Crystal record: C17H15NS4 (P1)

This crystal was derived from C17H15NO4 (P1) by replacing O by S.

How was it computed?
Structure relaxed by r2SCAN+D3(BJ) in our DFT code. Also run on that structure: the hybrid HSE06+D3(BJ) (our DFT code).

Computing times, on virtual CPUs of a shared AMD EPYC server
Method | k-points | One run
r2SCAN+D3(BJ) (our DFT code) | 3×3×3 | 2.1 min on 1 CPU
r2SCAN+D3(BJ) (VASP) | 3×3×3 | not given
r2SCAN+D3(BJ) (our DFT code, second run) | 3×3×3 | 64 s on 1 CPU
TASK (VASP) | 3×3×3 | not given
DSH (our DFT code) | 2×2×2 | 1.8 min on 1 CPU
HSE06+D3(BJ) (our DFT code) | 3×3×3 | 3.1 min on 2 CPUs
One run is the wall time to compute the 37-atom cell from scratch, at fixed geometry with those k-points, plus any analysis of its bands, orbitals and charges, which differs between methods. One run of DSH (our DFT code) leaves out the run for its permittivity. Semilocal runs correct the energies, forces and stresses of HSE06+D3(BJ) (our DFT code) for a coarse k-mesh, and a single run's time leaves them out.

An atom moved by 1.4 Å as the cell relaxed, so its bonds may not be those that it was built with. The cell's proportions changed by 43% as it relaxed. The last r2SCAN+D3(BJ) run on this cell left a force of 0.06 eV/Å, so it isn't at rest in the electronic state that this run found. The formation energy's elemental references include diamond-cubic C and the S8 molecule. The HSE06+D3(BJ) k-mesh is coarse, which can put its gap about 0.05 eV off.

Where are the atoms?
The crystal is triclinic (P1). Its primitive cell in fractional coordinates:
a, b, c = 7.045, 8.733, 7.971 Å; α, β, γ = 57.59°, 96.2°, 98.98°
H 0.3863 0.4034 0.2203
H 0.6764 0.9466 0.6901
H 0.9387 0.1319 0.4587
H 0.192 0.9815 0.4267
H 0.1866 0.6449 0.6397
H 0.939 0.4635 0.8824
H 0.7834 0.3543 0.1237
H 0.647 0.3702 0.8088
H 0.2648 0.2244 0.02
H 0.3912 0.3502 0.6038
H 0.1429 0.2911 0.6882
H 0.9107 0.221 0.8828
H 0.0524 0.9335 0.0365
H 0.5594 0.6502 0.3983
H 0.416 0.9347 0.2423
C 0.7882 0.881 0.6783
C 0.9348 0.9846 0.5469
C 0.0777 0.9001 0.5304
C 0.0757 0.712 0.6504
C 0.9319 0.6085 0.7863
C 0.782 0.6898 0.8008
C 0.6251 0.5823 0.9397
C 0.6349 0.377 0.0725
C 0.5741 0.2831 0.9498
C 0.3626 0.2699 0.9012
C 0.295 0.3056 0.7231
C 0.6544 0.1016 0.0528
C 0.8343 0.0967 0.9987
C 0.9155 0.9356 0.0841
C 0.8172 0.7734 0.2297
C 0.638 0.7759 0.2876
C 0.5578 0.9382 0.1992
N 0.8993 0.6038 0.3136
S 0.4423 0.6745 0.9457
S 0.5 0.2643 0.2986
S 0.7832 0.4144 0.4848
S 0.1049 0.6048 0.2234

What is known of its stability?
At 0 K, rVV10 in our DFT code finds no imaginary vibration at the zone centre. In r2SCAN+D3(BJ) it is unstable against its elements.

What does the calculation predict?
Property | Method and value
Band gap (eV) | r2SCAN+D3(BJ) gives 1.02, HSE06+D3(BJ) gives 1.67
Formation energy (eV/atom) | r2SCAN+D3(BJ) gives 0.048
Volume per atom (Å³) | r2SCAN+D3(BJ) gives 11.05
Harmonic-mean electron mass (m_e) | HSE06+D3(BJ) gives 2.923

In r2SCAN+D3(BJ) the gap is indirect; the valence edge is mainly S p; the conduction edge is mainly S p and C p. The hybrid DSH in our DFT code disagrees on the band gap, giving 2.55 eV. The machine-learned potential MACE-MPA-0+D3(BJ) has no result, as it relaxes the crystal to another structure.